Relaxed structures: PbSb2O6

In PbSb2O6, every Sb atom was replaced by As, Nb or Ta. Each began in the structure of PbSb2O6, and the atoms and the lattice relaxed within its symmetry.

PbSb2O6 (P-31m), relaxed in LDA (ABINIT):
{"group": "P-31m", "cell": {"a": 5.303, "c": 5.27}, "sites": [["O", "6k", 0, 0.3783, 0.2903], ["Pb", "1a", 0, 0, 0], ["Sb", "2d", "1/3", "2/3", 0.5]]}

PbTa2O6 (P-31m), relaxed in LDA (ABINIT):
{"group": "P-31m", "cell": {"a": 5.266, "c": 5.186}, "sites": [["O", "6k", 0, 0.3827, 0.291], ["Pb", "1a", 0, 0, 0], ["Ta", "2d", "1/3", "2/3", 0.5]]}
